Relaxed structures: Mo2GeSi3

In Mo2GeSi3, every Ge atom was replaced by Ti, V, Pd or Ta. Each began in the structure of Mo2GeSi3, and the atoms and the lattice relaxed within its symmetry.

Mo2GeSi3 (Amm2), relaxed in WC (GPAW):
{"group": "Amm2", "cell": {"a": 4.564, "b": 4.565, "c": 7.927}, "sites": [["Ge", "2b", 0.5, 0, 0.8343], ["Mo", "2a", 0, 0, 0.0036], ["Mo", "2b", 0.5, 0, 0.4996], ["Si", "2a", 0, 0, 0.336], ["Si", "2a", 0, 0, 0.6617], ["Si", "2b", 0.5, 0, 0.1648]]}

Mo2GeSi3 (Amm2), relaxed in r2SCAN+SOC (our DFT code):
{"group": "Amm2", "cell": {"a": 4.571, "b": 4.572, "c": 7.91}, "sites": [["Ge", "2b", 0.5, 0, 0.8344], ["Mo", "2a", 0, 0, 0.0037], ["Mo", "2b", 0.5, 0, 0.4996], ["Si", "2a", 0, 0, 0.3364], ["Si", "2a", 0, 0, 0.6614], ["Si", "2b", 0.5, 0, 0.1645]]}

Mo2GeSi3 (Amm2), relaxed in MS1 (VASP):
{"group": "Amm2", "cell": {"a": 4.559, "b": 4.562, "c": 7.931}, "sites": [["Ge", "2b", 0.5, 0, 0.8348], ["Mo", "2a", 0, 0, 0.0035], ["Mo", "2b", 0.5, 0, 0.4995], ["Si", "2a", 0, 0, 0.3362], ["Si", "2a", 0, 0, 0.6618], ["Si", "2b", 0.5, 0, 0.1643]]}

Mo2GeSi3 (Amm2), relaxed in HSE06 (our DFT code):
{"group": "Amm2", "cell": {"a": 4.55, "b": 4.555, "c": 7.891}, "sites": [["Ge", "2b", 0.5, 0, 0.8349], ["Mo", "2a", 0, 0, 0.0037], ["Mo", "2b", 0.5, 0, 0.4997], ["Si", "2a", 0, 0, 0.337], ["Si", "2a", 0, 0, 0.6609], ["Si", "2b", 0.5, 0, 0.1637]]}

Mo2GeSi3 (Amm2), relaxed in rev-vdW-DF2 (CP2K):
{"group": "Amm2", "cell": {"a": 4.603, "b": 4.606, "c": 7.995}, "sites": [["Ge", "2b", 0.5, 0, 0.8344], ["Mo", "2a", 0, 0, 0.0048], ["Mo", "2b", 0.5, 0, 0.4997], ["Si", "2a", 0, 0, 0.3367], ["Si", "2a", 0, 0, 0.6605], ["Si", "2b", 0.5, 0, 0.1639]]}

Mo2TiSi3 (Amm2), relaxed in PBEsol (our DFT code):
{"group": "Amm2", "cell": {"a": 4.526, "b": 4.547, "c": 8.172}, "sites": [["Mo", "2a", 0, 0, 0.0018], ["Mo", "2b", 0.5, 0, 0.5078], ["Si", "2a", 0, 0, 0.3359], ["Si", "2a", 0, 0, 0.6648], ["Si", "2b", 0.5, 0, 0.1575], ["Ti", "2b", 0.5, 0, 0.8323]]}

Mo2TiSi3 (Amm2), relaxed in r2SCAN+SOC (our DFT code):
{"group": "Amm2", "cell": {"a": 4.552, "b": 4.57, "c": 8.187}, "sites": [["Mo", "2a", 0, 0, 0.0024], ["Mo", "2b", 0.5, 0, 0.508], ["Si", "2a", 0, 0, 0.3366], ["Si", "2a", 0, 0, 0.6642], ["Si", "2b", 0.5, 0, 0.157], ["Ti", "2b", 0.5, 0, 0.8319]]}

Mo2TiSi3 (Amm2), relaxed in MS1 (VASP):
{"group": "Amm2", "cell": {"a": 4.554, "b": 4.571, "c": 8.214}, "sites": [["Mo", "2a", 0, 0, 0.002], ["Mo", "2b", 0.5, 0, 0.508], ["Si", "2a", 0, 0, 0.3373], ["Si", "2a", 0, 0, 0.6646], ["Si", "2b", 0.5, 0, 0.1565], ["Ti", "2b", 0.5, 0, 0.8316]]}

Mo2TiSi3 (Amm2), relaxed in HSE06 (our DFT code):
{"group": "Amm2", "cell": {"a": 4.542, "b": 4.559, "c": 8.149}, "sites": [["Mo", "2a", 0, 0, 0.002], ["Mo", "2b", 0.5, 0, 0.5084], ["Si", "2a", 0, 0, 0.3374], ["Si", "2a", 0, 0, 0.664], ["Si", "2b", 0.5, 0, 0.1558], ["Ti", "2b", 0.5, 0, 0.8324]]}

Mo2VSi3 (Amm2), relaxed in PBEsol (our DFT code):
{"group": "Amm2", "cell": {"a": 4.474, "b": 4.522, "c": 8.044}, "sites": [["Mo", "2a", 0, 0, 0.9981], ["Mo", "2b", 0.5, 0, 0.5034], ["Si", "2a", 0, 0, 0.3325], ["Si", "2a", 0, 0, 0.6664], ["Si", "2b", 0.5, 0, 0.1626], ["V", "2b", 0.5, 0, 0.837]]}

Mo2VSi3 (Amm2), relaxed in r2SCAN+SOC (our DFT code):
{"group": "Amm2", "cell": {"a": 4.492, "b": 4.537, "c": 8.065}, "sites": [["Mo", "2a", 0, 0, 0.9984], ["Mo", "2b", 0.5, 0, 0.5019], ["Si", "2a", 0, 0, 0.3325], ["Si", "2a", 0, 0, 0.6657], ["Si", "2b", 0.5, 0, 0.1632], ["V", "2b", 0.5, 0, 0.8382]]}

Mo2VSi3 (Amm2), relaxed in MS1 (VASP):
{"group": "Amm2", "cell": {"a": 4.495, "b": 4.529, "c": 8.094}, "sites": [["Mo", "2a", 0, 0, 0.9982], ["Mo", "2b", 0.5, 0, 0.5014], ["Si", "2a", 0, 0, 0.3336], ["Si", "2a", 0, 0, 0.6661], ["Si", "2b", 0.5, 0, 0.1628], ["V", "2b", 0.5, 0, 0.8379]]}

Mo2VSi3 (Amm2), relaxed in HSE06 (our DFT code):
{"group": "Amm2", "cell": {"a": 4.476, "b": 4.521, "c": 8.034}, "sites": [["Mo", "2a", 0, 0, 0.9979], ["Mo", "2b", 0.5, 0, 0.5022], ["Si", "2a", 0, 0, 0.3335], ["Si", "2a", 0, 0, 0.6654], ["Si", "2b", 0.5, 0, 0.1627], ["V", "2b", 0.5, 0, 0.8384]]}

Mo2PdSi3 (Amm2), relaxed in PBEsol (our DFT code):
{"group": "Amm2", "cell": {"a": 4.477, "b": 4.478, "c": 8.3}, "sites": [["Mo", "2a", 0, 0, 0.0172], ["Mo", "2b", 0.5, 0, 0.4918], ["Pd", "2b", 0.5, 0, 0.8143], ["Si", "2a", 0, 0, 0.3427], ["Si", "2a", 0, 0, 0.6714], ["Si", "2b", 0.5, 0, 0.1627]]}

Mo2PdSi3 (Amm2), relaxed in r2SCAN+SOC (our DFT code):
{"group": "Amm2", "cell": {"a": 4.495, "b": 4.503, "c": 8.305}, "sites": [["Mo", "2a", 0, 0, 0.0184], ["Mo", "2b", 0.5, 0, 0.4912], ["Pd", "2b", 0.5, 0, 0.8138], ["Si", "2a", 0, 0, 0.343], ["Si", "2a", 0, 0, 0.6707], ["Si", "2b", 0.5, 0, 0.1629]]}

Mo2PdSi3 (Amm2), relaxed in MS1 (VASP):
{"group": "Amm2", "cell": {"a": 4.474, "b": 4.485, "c": 8.349}, "sites": [["Mo", "2a", 0, 0, 0.018], ["Mo", "2b", 0.5, 0, 0.4913], ["Pd", "2b", 0.5, 0, 0.8131], ["Si", "2a", 0, 0, 0.3434], ["Si", "2a", 0, 0, 0.6711], ["Si", "2b", 0.5, 0, 0.1632]]}

Mo2PdSi3 (Amm2), relaxed in HSE06 (our DFT code):
{"group": "Amm2", "cell": {"a": 4.473, "b": 4.482, "c": 8.31}, "sites": [["Mo", "2a", 0, 0, 0.0211], ["Mo", "2b", 0.5, 0, 0.4893], ["Pd", "2b", 0.5, 0, 0.8123], ["Si", "2a", 0, 0, 0.3445], ["Si", "2a", 0, 0, 0.6704], ["Si", "2b", 0.5, 0, 0.1623]]}

Mo2TaSi3 (Amm2), relaxed in PBEsol (our DFT code):
{"group": "Amm2", "cell": {"a": 4.559, "b": 4.605, "c": 8.289}, "sites": [["Mo", "2a", 0, 0, 0.0044], ["Mo", "2b", 0.5, 0, 0.5054], ["Si", "2a", 0, 0, 0.3343], ["Si", "2a", 0, 0, 0.6614], ["Si", "2b", 0.5, 0, 0.1594], ["Ta", "2b", 0.5, 0, 0.8351]]}

Mo2TaSi3 (Amm2), relaxed in WC (GPAW):
{"group": "Amm2", "cell": {"a": 4.574, "b": 4.62, "c": 8.299}, "sites": [["Mo", "2a", 0, 0, 0.0042], ["Mo", "2b", 0.5, 0, 0.5056], ["Si", "2a", 0, 0, 0.3342], ["Si", "2a", 0, 0, 0.6614], ["Si", "2b", 0.5, 0, 0.1596], ["Ta", "2b", 0.5, 0, 0.835]]}

Mo2TaSi3 (Amm2), relaxed in r2SCAN+SOC (our DFT code):
{"group": "Amm2", "cell": {"a": 4.582, "b": 4.629, "c": 8.29}, "sites": [["Mo", "2a", 0, 0, 0.0049], ["Mo", "2b", 0.5, 0, 0.5046], ["Si", "2a", 0, 0, 0.3348], ["Si", "2a", 0, 0, 0.6609], ["Si", "2b", 0.5, 0, 0.1599], ["Ta", "2b", 0.5, 0, 0.8349]]}

Mo2TaSi3 (Amm2), relaxed in MS1 (VASP):
{"group": "Amm2", "cell": {"a": 4.574, "b": 4.621, "c": 8.307}, "sites": [["Mo", "2a", 0, 0, 0.004], ["Mo", "2b", 0.5, 0, 0.5052], ["Si", "2a", 0, 0, 0.335], ["Si", "2a", 0, 0, 0.6615], ["Si", "2b", 0.5, 0, 0.1592], ["Ta", "2b", 0.5, 0, 0.8351]]}

Mo2TaSi3 (Amm2), relaxed in HSE06 (our DFT code):
{"group": "Amm2", "cell": {"a": 4.566, "b": 4.622, "c": 8.27}, "sites": [["Mo", "2a", 0, 0, 0.0052], ["Mo", "2b", 0.5, 0, 0.5043], ["Si", "2a", 0, 0, 0.335], ["Si", "2a", 0, 0, 0.6598], ["Si", "2b", 0.5, 0, 0.1596], ["Ta", "2b", 0.5, 0, 0.8362]]}

Mo2TaSi3 (Amm2), relaxed in rev-vdW-DF2 (CP2K):
{"group": "Amm2", "cell": {"a": 4.607, "b": 4.648, "c": 8.34}, "sites": [["Mo", "2a", 0, 0, 0.0037], ["Mo", "2b", 0.5, 0, 0.5065], ["Si", "2a", 0, 0, 0.3347], ["Si", "2a", 0, 0, 0.6616], ["Si", "2b", 0.5, 0, 0.1587], ["Ta", "2b", 0.5, 0, 0.8348]]}

Mo2PdSi3 (Amm2), held on the lattice of Mo2GeSi3, relaxed in r2SCAN (our DFT code):
{"group": "Amm2", "cell": {"a": 4.571, "b": 4.572, "c": 7.91}, "sites": [["Mo", "2a", 0, 0, 0.014], ["Mo", "2b", 0.5, 0, 0.492], ["Pd", "2b", 0.5, 0, 0.8199], ["Si", "2a", 0, 0, 0.3427], ["Si", "2a", 0, 0, 0.669], ["Si", "2b", 0.5, 0, 0.1625]]}

Mo2PdSi3 (Amm2), held on the lattice of Mo2GeSi3, relaxed in PBEsol (our DFT code):
{"group": "Amm2", "cell": {"a": 4.551, "b": 4.552, "c": 7.909}, "sites": [["Mo", "2a", 0, 0, 0.013], ["Mo", "2b", 0.5, 0, 0.4924], ["Pd", "2b", 0.5, 0, 0.8199], ["Si", "2a", 0, 0, 0.3421], ["Si", "2a", 0, 0, 0.6702], ["Si", "2b", 0.5, 0, 0.1624]]}

Mo2PdSi3 (Amm2), held on the lattice of Mo2GeSi3, relaxed in r2SCAN+SOC (our DFT code):
{"group": "Amm2", "cell": {"a": 4.571, "b": 4.572, "c": 7.91}, "sites": [["Mo", "2a", 0, 0, 0.0139], ["Mo", "2b", 0.5, 0, 0.492], ["Pd", "2b", 0.5, 0, 0.8199], ["Si", "2a", 0, 0, 0.3427], ["Si", "2a", 0, 0, 0.6689], ["Si", "2b", 0.5, 0, 0.1625]]}

Mo2PdSi3 (Amm2), held on the lattice of Mo2GeSi3, relaxed in MS1 (VASP):
{"group": "Amm2", "cell": {"a": 4.559, "b": 4.563, "c": 7.931}, "sites": [["Mo", "2a", 0, 0, 0.0134], ["Mo", "2b", 0.5, 0, 0.4919], ["Pd", "2b", 0.5, 0, 0.8191], ["Si", "2a", 0, 0, 0.3424], ["Si", "2a", 0, 0, 0.671], ["Si", "2b", 0.5, 0, 0.1621]]}

Mo2PdSi3 (Amm2), held on the lattice of Mo2GeSi3, relaxed in HSE06 (our DFT code):
{"group": "Amm2", "cell": {"a": 4.55, "b": 4.555, "c": 7.891}, "sites": [["Mo", "2a", 0, 0, 0.0163], ["Mo", "2b", 0.5, 0, 0.4903], ["Pd", "2b", 0.5, 0, 0.8187], ["Si", "2a", 0, 0, 0.3444], ["Si", "2a", 0, 0, 0.6691], ["Si", "2b", 0.5, 0, 0.1611]]}
